Relaxed structures: WMoS4

Biaxial strain was applied to a sheet of WMoS4 in its plane. Positive strain is tensile. Only the atoms relaxed in the strained cells.

A sheet of WMoS4, +0.75% biaxial strain in its plane, relaxed in LDA (VASP):
6
Lattice="3.1508 0 0 0 5.4574 0 0 0 16.1419" pbc="T T F"
S 0 1.821 6.52
S 1.575 4.549 6.521
W 1.575 0.906 8.071
Mo 0 3.644 8.071
S 0 1.821 9.622
S 1.575 4.549 9.621

A sheet of WMoS4, +1.5% biaxial strain in its plane, relaxed in LDA (VASP):
6
Lattice="3.1742 0 0 0 5.498 0 0 0 16.1419" pbc="T T F"
S 0 1.834 6.528
S 1.587 4.583 6.529
W 1.587 0.913 8.071
Mo 0 3.671 8.071
S 0 1.834 9.614
S 1.587 4.583 9.613

A sheet of WMoS4, +2.25% biaxial strain in its plane, relaxed in LDA (VASP):
6
Lattice="3.1977 0 0 0 5.5386 0 0 0 16.1419" pbc="T T F"
S 0 1.847 6.536
S 1.599 4.618 6.537
W 1.599 0.919 8.071
Mo 0 3.698 8.071
S 0 1.847 9.606
S 1.599 4.618 9.605
